Orthorhombic Ba2Mg5Ag5 from first principles

This crystal was built from Sr2Mg5Ag5 (Pmmm) by replacing Sr by Ba.

r2SCAN: meta-GGA DFT (VASP), gave the structure
PBEsol: plane-wave DFT (VASP), relaxed for itself
SevenNet-0: machine-learned potential, relaxed for itself
BEEF-vdW: plane-wave DFT (VASP), relaxed for itself

Computing times, on virtual CPUs of a shared Intel Xeon server
Method | k-points | One run
r2SCAN (VASP) | 7×6×3 | 3.8 min on 8 CPUs
PBEsol (VASP) | 7×6×3 | 3.8 min on 2 CPUs
BEEF-vdW (VASP) | 7×6×3 | 1.9 min on 8 CPUs
LAK (VASP) | 7×6×3 | 16 min on 2 CPUs
SevenNet-0 | n/a | under 1 s on 1 CPU
One run is the wall time to compute the 12-atom cell from scratch, at fixed geometry with those k-points, plus any analysis of its bands, orbitals and charges, which differs between methods.

BEEF-vdW is a GGA with nonlocal correlation for dispersion forces, fitted with surface chemistry in mind. The density of states is a broadened average over interpolated bands, and can be 20% or more from the value at the Fermi level itself. The k-mesh alone can make changes of about 3% in the density of states, so its trend here is hardly resolved.

{"space_group": "Pmmm (No. 47)", "abc_angstrom": [4.67, 6.108, 10.433], "angles": [90, 90, 90], "sites": [["Mg", "1d", 0.5, 0, 0.5], ["Mg", "4v", 0.5, 0.2534, 0.2416], ["Ba", "1a", 0, 0, 0], ["Ba", "1g", 0, 0.5, 0.5], ["Ag", "1f", 0.5, 0.5, 0], ["Ag", "2q", 0, 0, 0.3311], ["Ag", "2r", 0, 0.5, 0.164]]}

At 0 K, SevenNet-0 finds no imaginary vibration in a supercell of 48 atoms.

Method | Formation energy (eV/atom) | Volume per atom (Å³) | Bulk modulus (GPa) | Density of states within 0.4 eV of E_F (states/eV per atom)
r2SCAN | −0.192 | 24.80 | n/a | 0.51
PBEsol | −0.209 | 23.96 | n/a | 0.53
SevenNet-0 | −0.244 | 25.11 | 41 | n/a
BEEF-vdW | −0.220 | 25.93 | n/a | 0.53

It has no band gap in r2SCAN.